Relaxed structures: Ge3Si2C

A uniaxial stress strained Ge3Si2C along [0001]. Positive strain is tensile. The atoms and the rest of the lattice relaxed, so that the only stress is the imposed one.

Ge3Si2C (P3m1), relaxed in r2SCAN (VASP):
{"group": "P3m1", "cell": {"a": 3.693, "c": 18.485}, "sites": [["C", "1a", 0, 0, 0.3018], ["C", "1a", 0, 0, 0.8634], ["Ge", "1a", 0, 0, 0.514], ["Ge", "1a", 0, 0, 0.6459], ["Ge", "1a", 0, 0, 0.9727], ["Ge", "1c", "2/3", "1/3", 0.3351], ["Ge", "1c", "2/3", "1/3", 0.6987], ["Ge", "1c", "2/3", "1/3", 0.8317], ["Si", "1a", 0, 0, 0.198], ["Si", "1c", "2/3", "1/3", 0.0233], ["Si", "1c", "2/3", "1/3", 0.1497], ["Si", "1c", "2/3", "1/3", 0.4658]]}

Ge3Si2C (P3m1), relaxed in PBEsol (GPAW):
{"group": "P3m1", "cell": {"a": 3.684, "c": 18.54}, "sites": [["C", "1a", 0, 0, 0.302], ["C", "1a", 0, 0, 0.8632], ["Ge", "1a", 0, 0, 0.5139], ["Ge", "1a", 0, 0, 0.6452], ["Ge", "1a", 0, 0, 0.9722], ["Ge", "1c", "2/3", "1/3", 0.3336], ["Ge", "1c", "2/3", "1/3", 0.7002], ["Ge", "1c", "2/3", "1/3", 0.8332], ["Si", "1a", 0, 0, 0.1985], ["Si", "1c", "2/3", "1/3", 0.0241], ["Si", "1c", "2/3", "1/3", 0.1498], ["Si", "1c", "2/3", "1/3", 0.4641]]}

Ge3Si2C (P3m1), -3% uniaxial strain along [0001], relaxed in r2SCAN (VASP):
{"group": "P3m1", "cell": {"a": 3.713, "c": 17.934}, "sites": [["C", "1a", 0, 0, 0.3035], ["C", "1a", 0, 0, 0.8617], ["Ge", "1a", 0, 0, 0.5135], ["Ge", "1a", 0, 0, 0.6467], ["Ge", "1a", 0, 0, 0.9729], ["Ge", "1c", "2/3", "1/3", 0.3355], ["Ge", "1c", "2/3", "1/3", 0.6974], ["Ge", "1c", "2/3", "1/3", 0.8312], ["Si", "1a", 0, 0, 0.1977], ["Si", "1c", "2/3", "1/3", 0.0225], ["Si", "1c", "2/3", "1/3", 0.1502], ["Si", "1c", "2/3", "1/3", 0.4672]]}

Ge3Si2C (P3m1), -3% uniaxial strain along [0001], relaxed in PBEsol (GPAW):
{"group": "P3m1", "cell": {"a": 3.709, "c": 17.984}, "sites": [["C", "1a", 0, 0, 0.3038], ["C", "1a", 0, 0, 0.8614], ["Ge", "1a", 0, 0, 0.5133], ["Ge", "1a", 0, 0, 0.6462], ["Ge", "1a", 0, 0, 0.9724], ["Ge", "1c", "2/3", "1/3", 0.334], ["Ge", "1c", "2/3", "1/3", 0.6987], ["Ge", "1c", "2/3", "1/3", 0.8326], ["Si", "1a", 0, 0, 0.1982], ["Si", "1c", "2/3", "1/3", 0.0231], ["Si", "1c", "2/3", "1/3", 0.1506], ["Si", "1c", "2/3", "1/3", 0.4657]]}

Ge3Si2C (P3m1), -1.5% uniaxial strain along [0001], relaxed in r2SCAN (VASP):
{"group": "P3m1", "cell": {"a": 3.702, "c": 18.211}, "sites": [["C", "1a", 0, 0, 0.3027], ["C", "1a", 0, 0, 0.8625], ["Ge", "1a", 0, 0, 0.5139], ["Ge", "1a", 0, 0, 0.6463], ["Ge", "1a", 0, 0, 0.9727], ["Ge", "1c", "2/3", "1/3", 0.3354], ["Ge", "1c", "2/3", "1/3", 0.6981], ["Ge", "1c", "2/3", "1/3", 0.8314], ["Si", "1a", 0, 0, 0.1978], ["Si", "1c", "2/3", "1/3", 0.0229], ["Si", "1c", "2/3", "1/3", 0.1499], ["Si", "1c", "2/3", "1/3", 0.4665]]}

Ge3Si2C (P3m1), -1.5% uniaxial strain along [0001], relaxed in PBEsol (GPAW):
{"group": "P3m1", "cell": {"a": 3.696, "c": 18.262}, "sites": [["C", "1a", 0, 0, 0.3029], ["C", "1a", 0, 0, 0.8623], ["Ge", "1a", 0, 0, 0.5136], ["Ge", "1a", 0, 0, 0.6457], ["Ge", "1a", 0, 0, 0.9723], ["Ge", "1c", "2/3", "1/3", 0.3338], ["Ge", "1c", "2/3", "1/3", 0.6995], ["Ge", "1c", "2/3", "1/3", 0.8328], ["Si", "1a", 0, 0, 0.1984], ["Si", "1c", "2/3", "1/3", 0.0236], ["Si", "1c", "2/3", "1/3", 0.1502], ["Si", "1c", "2/3", "1/3", 0.4649]]}

Ge3Si2C (P3m1), +1.5% uniaxial strain along [0001], relaxed in r2SCAN (VASP):
{"group": "P3m1", "cell": {"a": 3.684, "c": 18.766}, "sites": [["C", "1a", 0, 0, 0.301], ["C", "1a", 0, 0, 0.8643], ["Ge", "1a", 0, 0, 0.5141], ["Ge", "1a", 0, 0, 0.6456], ["Ge", "1a", 0, 0, 0.9727], ["Ge", "1c", "2/3", "1/3", 0.3346], ["Ge", "1c", "2/3", "1/3", 0.6994], ["Ge", "1c", "2/3", "1/3", 0.8322], ["Si", "1a", 0, 0, 0.198], ["Si", "1c", "2/3", "1/3", 0.0237], ["Si", "1c", "2/3", "1/3", 0.1494], ["Si", "1c", "2/3", "1/3", 0.465]]}

Ge3Si2C (P3m1), +1.5% uniaxial strain along [0001], relaxed in PBEsol (GPAW):
{"group": "P3m1", "cell": {"a": 3.673, "c": 18.818}, "sites": [["C", "1a", 0, 0, 0.3012], ["C", "1a", 0, 0, 0.8641], ["Ge", "1a", 0, 0, 0.514], ["Ge", "1a", 0, 0, 0.6448], ["Ge", "1a", 0, 0, 0.9721], ["Ge", "1c", "2/3", "1/3", 0.3333], ["Ge", "1c", "2/3", "1/3", 0.7008], ["Ge", "1c", "2/3", "1/3", 0.8336], ["Si", "1a", 0, 0, 0.1987], ["Si", "1c", "2/3", "1/3", 0.0245], ["Si", "1c", "2/3", "1/3", 0.1495], ["Si", "1c", "2/3", "1/3", 0.4634]]}

Ge3Si2C (P3m1), +3% uniaxial strain along [0001], relaxed in r2SCAN (VASP):
{"group": "P3m1", "cell": {"a": 3.677, "c": 19.043}, "sites": [["C", "1a", 0, 0, 0.3001], ["C", "1a", 0, 0, 0.8652], ["Ge", "1a", 0, 0, 0.514], ["Ge", "1a", 0, 0, 0.6451], ["Ge", "1a", 0, 0, 0.9729], ["Ge", "1c", "2/3", "1/3", 0.3341], ["Ge", "1c", "2/3", "1/3", 0.6998], ["Ge", "1c", "2/3", "1/3", 0.8329], ["Si", "1a", 0, 0, 0.1981], ["Si", "1c", "2/3", "1/3", 0.0242], ["Si", "1c", "2/3", "1/3", 0.1493], ["Si", "1c", "2/3", "1/3", 0.4643]]}

Ge3Si2C (P3m1), +3% uniaxial strain along [0001], relaxed in PBEsol (GPAW):
{"group": "P3m1", "cell": {"a": 3.663, "c": 19.097}, "sites": [["C", "1a", 0, 0, 0.3004], ["C", "1a", 0, 0, 0.865], ["Ge", "1a", 0, 0, 0.514], ["Ge", "1a", 0, 0, 0.6444], ["Ge", "1a", 0, 0, 0.972], ["Ge", "1c", "2/3", "1/3", 0.3331], ["Ge", "1c", "2/3", "1/3", 0.7013], ["Ge", "1c", "2/3", "1/3", 0.834], ["Si", "1a", 0, 0, 0.1988], ["Si", "1c", "2/3", "1/3", 0.025], ["Si", "1c", "2/3", "1/3", 0.1493], ["Si", "1c", "2/3", "1/3", 0.4627]]}

Ge3Si2C (P3m1), +3% uniaxial strain along [0001], other dimensions held, relaxed in r2SCAN (VASP):
{"group": "P3m1", "cell": {"a": 3.693, "c": 19.043}, "sites": [["C", "1a", 0, 0, 0.3001], ["C", "1a", 0, 0, 0.8652], ["Ge", "1a", 0, 0, 0.5139], ["Ge", "1a", 0, 0, 0.6453], ["Ge", "1a", 0, 0, 0.973], ["Ge", "1c", "2/3", "1/3", 0.3342], ["Ge", "1c", "2/3", "1/3", 0.6996], ["Ge", "1c", "2/3", "1/3", 0.8328], ["Si", "1a", 0, 0, 0.1979], ["Si", "1c", "2/3", "1/3", 0.0241], ["Si", "1c", "2/3", "1/3", 0.1494], ["Si", "1c", "2/3", "1/3", 0.4646]]}

Ge3Si2C (P3m1), +3% uniaxial strain along [0001], other dimensions held, relaxed in PBEsol (GPAW):
{"group": "P3m1", "cell": {"a": 3.684, "c": 19.097}, "sites": [["C", "1a", 0, 0, 0.3003], ["C", "1a", 0, 0, 0.8651], ["Ge", "1a", 0, 0, 0.5138], ["Ge", "1a", 0, 0, 0.6446], ["Ge", "1a", 0, 0, 0.9723], ["Ge", "1c", "2/3", "1/3", 0.333], ["Ge", "1c", "2/3", "1/3", 0.701], ["Ge", "1c", "2/3", "1/3", 0.8341], ["Si", "1a", 0, 0, 0.1986], ["Si", "1c", "2/3", "1/3", 0.0248], ["Si", "1c", "2/3", "1/3", 0.1494], ["Si", "1c", "2/3", "1/3", 0.463]]}
